Relaxed structures: TaSn2PtTe8

In TaSn2PtTe8, every Ta atom was replaced by V, Nb or W. Each began in the structure of TaSn2PtTe8, and the atoms and the lattice relaxed within its symmetry.

TaSn2PtTe8 (P3m1), unstable to distortion according to a learned potential, relaxed in rev-vdW-DF2 (VASP):
{"group": "P3m1", "cell": {"a": 4.013, "c": 24.814}, "sites": [["Pt", "1a", 0, 0, 0.7516], ["Sn", "1a", 0, 0, 0.2492], ["Sn", "1a", 0, 0, 0.9879], ["Ta", "1a", 0, 0, 0.5124], ["Te", "1b", "1/3", "2/3", 0.0635], ["Te", "1b", "1/3", "2/3", 0.3234], ["Te", "1b", "1/3", "2/3", 0.58], ["Te", "1b", "1/3", "2/3", 0.8082], ["Te", "1c", "2/3", "1/3", 0.1725], ["Te", "1c", "2/3", "1/3", 0.4448], ["Te", "1c", "2/3", "1/3", 0.6961], ["Te", "1c", "2/3", "1/3", 0.9106]]}
